Relaxed structures: SnSiO4

Films of SnSiO4 with (110) faces were cut to different thicknesses. Each has the bulk's composition, and bare surfaces. Indices refer to the conventional cell of the ordered crystal (C2221). On the tetragonal axes of the simpler crystal in which Si and Sn aren't told apart, (110) is of the type {100}. The in-plane lattice was held at the bulk's, and all atoms relaxed.

The (110) surface of SnSiO4 (C2221), 5.3 Å film, relaxed in PBE (Quantum ESPRESSO):
12
Lattice="7.5632 0 0 0 5.251 0 0 0 16.4973" pbc="T T F"
O 2.356 1.221 6.773
O 5.201 1.684 6.759
Si 3.879 0.898 7.36
O 4.089 4.546 7.443
O 7.503 3.439 7.689
Sn 5.333 3.151 8.121
Sn 1.552 2.116 8.376
O 3.721 1.827 8.808
O 0.308 0.721 9.054
Si 0.097 4.368 9.137
O 1.42 3.582 9.739
O 6.138 4.046 9.724

The (110) surface of SnSiO4 (C2221), 10.5 Å film, relaxed in PBE (Quantum ESPRESSO):
24
Lattice="7.5632 0 0 0 5.251 0 0 0 21.7559" pbc="T T F"
O 4.949 1.753 6.865
O 2.229 1.208 7.692
Si 3.846 0.924 7.762
O 4.05 4.581 7.842
O 7.144 3.991 7.88
Sn 5.361 3.187 8.216
O 4.114 1.795 9.25
Si 0.067 4.439 9.396
Sn 1.931 1.806 9.6
O 0.203 0.775 9.731
O 1.466 3.703 9.788
O 6.237 3.819 10.181
O 2.455 1.455 11.575
O 5.248 1.571 11.968
O 3.985 4.499 12.025
Sn 5.713 3.468 12.156
Si 3.849 0.835 12.36
O 0.333 3.479 12.506
Sn 1.58 2.087 13.54
O 0.268 0.693 13.913
O 3.362 1.283 13.876
Si 0.064 4.35 13.994
O 6.011 4.066 14.064
O 1.168 3.521 14.89

The (110) surface of SnSiO4 (C2221), 15.8 Å film, relaxed in PBE (Quantum ESPRESSO):
36
Lattice="7.5632 0 0 0 5.251 0 0 0 27.0146" pbc="T T F"
O 4.904 1.789 6.744
Si 3.868 0.968 7.732
O 2.246 1.226 7.735
O 7.201 3.982 7.821
O 4.093 4.626 7.792
Sn 5.396 3.207 8.08
O 4.216 1.847 9.184
Si 0.092 4.453 9.343
Sn 1.954 1.795 9.649
O 0.198 0.786 9.665
O 1.439 3.691 9.838
O 6.235 3.841 10.094
O 2.456 1.439 11.536
Sn 5.614 3.565 11.983
O 5.168 1.671 12.101
O 3.969 4.582 12.205
Si 3.724 0.943 12.419
O 7.186 4.044 13.008
O 3.405 1.238 14.007
Si 7.506 4.338 14.596
O 0.187 0.7 14.81
O 1.387 3.611 14.913
Sn 1.833 1.717 15.032
O 6.237 3.843 15.479
O 2.453 1.441 16.921
O 5.221 1.59 17.176
O 3.98 4.495 17.349
Sn 5.735 3.487 17.365
Si 3.873 0.829 17.672
O 0.434 3.435 17.83
Sn 1.615 2.075 18.935
O 0.311 0.656 19.222
O 3.419 1.3 19.194
O 6.028 4.056 19.28
Si 0.086 4.314 19.282
O 1.122 3.493 20.27
